Relaxed structures: TaS2H

One point defect at a time was put into TaS2H: S vacancy (site 2 of 2); Ta vacancy; H interstitial. The perfect cell has 28 atoms. Its lattice was held, and the atoms relaxed.

A neutral S vacancy (site 2 of 2) in TaS2H (R3m), 28-atom cell, relaxed in r2SCAN+D3(BJ) (VASP):
{"group": "R3", "cell": {"a": 8.794, "c": 18.845}, "sites": [["H", "3a", 0, 0, 0.7615], ["H", "9b", 0.0502, 0.2374, 0.4264], ["H", "9b", 0.1625, 0.7094, 0.7771], ["S", "3a", 0, 0, 0.0065], ["S", "9b", 0.0478, 0.2413, 0.8462], ["S", "9b", 0.0492, 0.2382, 0.6745], ["S", "9b", 0.1413, 0.7138, 0.0071], ["S", "9b", 0.1434, 0.7187, 0.1797], ["Ta", "3a", 0, 0, 0.4276], ["Ta", "9b", 0.0477, 0.2389, 0.0911], ["Ta", "9b", 0.1405, 0.7124, 0.4274]]}

A neutral S vacancy (site 2 of 2) in TaS2H (R3m), 28-atom cell, relaxed in rev-vdW-DF2 (VASP):
{"group": "R3", "cell": {"a": 8.809, "c": 18.804}, "sites": [["H", "3a", 0, 0, 0.7615], ["H", "9b", 0.0504, 0.2376, 0.4262], ["H", "9b", 0.1616, 0.7097, 0.7779], ["S", "3a", 0, 0, 0.0058], ["S", "9b", 0.0469, 0.2406, 0.8471], ["S", "9b", 0.0489, 0.238, 0.6735], ["S", "9b", 0.1412, 0.7139, 0.0061], ["S", "9b", 0.1438, 0.7186, 0.1806], ["Ta", "3a", 0, 0, 0.4275], ["Ta", "9b", 0.0478, 0.2395, 0.0911], ["Ta", "9b", 0.1398, 0.7117, 0.4274]]}

A neutral Ta vacancy in TaS2H (R3m), 28-atom cell, relaxed in r2SCAN+D3(BJ) (VASP):
{"group": "R3", "cell": {"a": 8.794, "c": 18.845}, "sites": [["H", "3a", 0, 0, 0.3337], ["H", "9b", 0.0428, 0.2217, 0], ["H", "9b", 0.1459, 0.7177, 0.3326], ["S", "3a", 0, 0, 0.5796], ["S", "3a", 0, 0, 0.7529], ["S", "9b", 0.0473, 0.24, 0.4193], ["S", "9b", 0.0478, 0.2398, 0.2476], ["S", "9b", 0.1348, 0.7145, 0.7537], ["S", "9b", 0.137, 0.7114, 0.5803], ["Ta", "9b", 0.0524, 0.2423, 0.6664], ["Ta", "9b", 0.1419, 0.7158, 0.0004]]}

A neutral Ta vacancy in TaS2H (R3m), 28-atom cell, relaxed in rev-vdW-DF2 (VASP):
{"group": "R3", "cell": {"a": 8.809, "c": 18.804}, "sites": [["H", "3a", 0, 0, 0.3337], ["H", "9b", 0.0424, 0.2203, 0.0003], ["H", "9b", 0.1457, 0.7177, 0.3325], ["S", "3a", 0, 0, 0.5786], ["S", "3a", 0, 0, 0.7536], ["S", "9b", 0.0478, 0.24, 0.4202], ["S", "9b", 0.0483, 0.2399, 0.2467], ["S", "9b", 0.1346, 0.7146, 0.7549], ["S", "9b", 0.1369, 0.711, 0.579], ["Ta", "9b", 0.0523, 0.2424, 0.6663], ["Ta", "9b", 0.1423, 0.7166, 0.0004]]}

A neutral H interstitial in TaS2H (R3m), 28-atom cell, relaxed in r2SCAN+D3(BJ) (VASP):
{"group": "R3", "cell": {"a": 8.794, "c": 18.845}, "sites": [["H", "3a", 0, 0, 0.4816], ["H", "3a", 0, 0, 0.9754], ["H", "9b", 0.0489, 0.2377, 0.1489], ["H", "9b", 0.1433, 0.7139, 0.4816], ["S", "3a", 0, 0, 0.7276], ["S", "3a", 0, 0, 0.9012], ["S", "9b", 0.0474, 0.2379, 0.3957], ["S", "9b", 0.0475, 0.2371, 0.5685], ["S", "9b", 0.1426, 0.7147, 0.9021], ["S", "9b", 0.1438, 0.715, 0.7291], ["Ta", "3a", 0, 0, 0.1499], ["Ta", "9b", 0.047, 0.2372, 0.8148], ["Ta", "9b", 0.1427, 0.7146, 0.149]]}

A neutral H interstitial in TaS2H (R3m), 28-atom cell, relaxed in rev-vdW-DF2 (VASP):
{"group": "R3", "cell": {"a": 8.809, "c": 18.804}, "sites": [["H", "3a", 0, 0, 0.4815], ["H", "3a", 0, 0, 0.9769], ["H", "9b", 0.049, 0.2377, 0.1489], ["H", "9b", 0.1431, 0.7139, 0.4814], ["S", "3a", 0, 0, 0.7266], ["S", "3a", 0, 0, 0.9014], ["S", "9b", 0.0472, 0.2377, 0.3947], ["S", "9b", 0.0474, 0.237, 0.5695], ["S", "9b", 0.1425, 0.7148, 0.9031], ["S", "9b", 0.1438, 0.7149, 0.7281], ["Ta", "3a", 0, 0, 0.15], ["Ta", "9b", 0.0471, 0.2377, 0.8148], ["Ta", "9b", 0.1427, 0.7144, 0.1491]]}
